Relaxed structures: HfTi2N3

One point defect at a time was put into HfTi2N3: N vacancy (next to 1 Hf and 5 Ti); Hf vacancy; N interstitial. The perfect cell has 30 atoms. Its lattice was held, and the atoms relaxed.

A neutral N vacancy (next to 1 Hf and 5 Ti) in HfTi2N3 (I4/mmm), 30-atom cell, relaxed in PBEsol (VASP):
{"group": "I4", "cell": {"a": 6.838, "c": 12.984}, "sites": [["Hf", "2a", 0, 0, 0.7942], ["Hf", "8c", 0.1014, 0.6989, 0.2997], ["N", "2a", 0, 0, 0.299], ["N", "2a", 0, 0, 0.6314], ["N", "8c", 0.1004, 0.7006, 0.8007], ["N", "8c", 0.1016, 0.7002, 0.1309], ["N", "8c", 0.1032, 0.6994, 0.4685], ["Ti", "2a", 0, 0, 0.1325], ["Ti", "2a", 0, 0, 0.4734], ["Ti", "8c", 0.1031, 0.6947, 0.6274], ["Ti", "8c", 0.1061, 0.6863, 0.9732]]}

A neutral Hf vacancy in HfTi2N3 (I4/mmm), 30-atom cell, relaxed in PBEsol (VASP):
{"group": "I4/m", "cell": {"a": 6.838, "c": 12.984}, "sites": [["Hf", "8h", 0.118, 0.6949, 0.5], ["N", "2b", 0, 0, 0.5], ["N", "4e", 0, 0, 0.1726], ["N", "8h", 0.1017, 0.6877, 0], ["N", "16i", 0.1008, 0.7014, 0.331], ["Ti", "4e", 0, 0, 0.3335], ["Ti", "16i", 0.0928, 0.7115, 0.1713]]}

A neutral N interstitial in HfTi2N3 (I4/mmm), 30-atom cell, relaxed in PBEsol (VASP):
31
Lattice="6.1165 -3.0582 0 -3.0582 -6.1165 0 -1.5291 4.5874 -6.492" pbc="T T T"
N 3.058 0 -6.479
Hf 1.536 -4.6 -6.439
N 0.021 -3.067 -6.442
Hf -1.529 -1.529 -6.383
Hf 1.522 -1.516 -6.439
N -3.08 0.009 -6.442
N 0.011 0.017 -6.436
Hf -1.537 1.509 -6.449
Hf 1.537 1.549 -6.449
N -0.011 3.041 -6.436
N -2.21 -1.521 -4.261
N -0.849 -1.537 -4.261
N 1.522 -4.655 -4.241
Ti -3.243 -3.186 -4.153
N 1.536 -1.462 -4.241
Ti 0.184 0.128 -4.153
N -1.586 1.447 -4.25
N 1.586 1.611 -4.25
Ti 0.093 -3.25 -4.145
Ti 2.966 -2.866 -4.145
Ti 3.058 0 -4.131
Ti -1.529 -1.529 -2.317
Ti 1.541 -4.623 -2.16
Ti -1.522 -4.529 -2.172
Ti 4.58 -1.587 -2.172
Ti 1.518 -1.494 -2.16
N 0 -6.116 -2.064
N 3.038 -6.137 -2.105
N 0.035 -3.063 -2.109
N 3.024 -3.054 -2.109
N 0.02 0.02 -2.105
